Crystal record: CaS2 (P-3m1)

CaS2 was derived from CaO2 (Pna21) by replacing O by S, then relaxing it anew from the octahedral (1T) structure.

Method
We optimised the atoms and lattice with plane-wave r2SCAN+D3(BJ) in VASP, keeping the symmetry.

Computing times, on virtual CPUs of a shared Intel Xeon server
Method | k-points | One run
r2SCAN+D3(BJ) (VASP) | 11×11×6 | not given
r2SCAN+D3(BJ) (GPAW) | 11×11×6 | 1.9 min on 2 CPUs
r2SCAN (GPAW) | 11×11×6 | 1.9 min on 2 CPUs
OFR2 (VASP) | 11×11×6 | not given
HSE06+D3(BJ) (VASP) | 6×6×3 | not given
One run is the wall time to compute the 3-atom cell from scratch, at fixed geometry with those k-points, plus any analysis of its bands, orbitals and charges, which differs between methods.

The cell's proportions changed by 77% as it relaxed. A machine-learned potential finds that this structure, once disturbed, distorts and gains at least 679 meV per atom. The formation energy's elemental references include the S8 molecule. The Fermi velocity is from interpolated bands, which at times puts it 10 to 20% too low. The density of states is a broadened average over interpolated bands, and can be 20% or more from the value at the Fermi level itself.

Structure
The crystal is trigonal (P-3m1). Its primitive cell in fractional coordinates:
a, b, c = 4.364, 4.364, 4.228 Å; α, β, γ = 90°, 90°, 120°
Ca 0 0 0
S 0.3333 0.6667 0.2765
S 0.6667 0.3333 0.7235

Properties
Method | Formation energy (eV/atom) | Volume per atom (Å³) | Density of states at E_F (states/eV per atom) | Mean Fermi velocity (10⁵ m/s)
r2SCAN+D3(BJ) | −0.846 | 23.25 | 1.09 | 2.6

It has no band gap in r2SCAN+D3(BJ), and the states at the Fermi level are mainly S p. The hybrid MN12-SX in the program VASP has no result, as it failed a test of convergence.

Stability
At 0 K, r2SCAN+D3(BJ) finds a vibration that is very soft or unstable. In r2SCAN+D3(BJ) another structure, of space group Pna21, lies 795 meV/atom lower.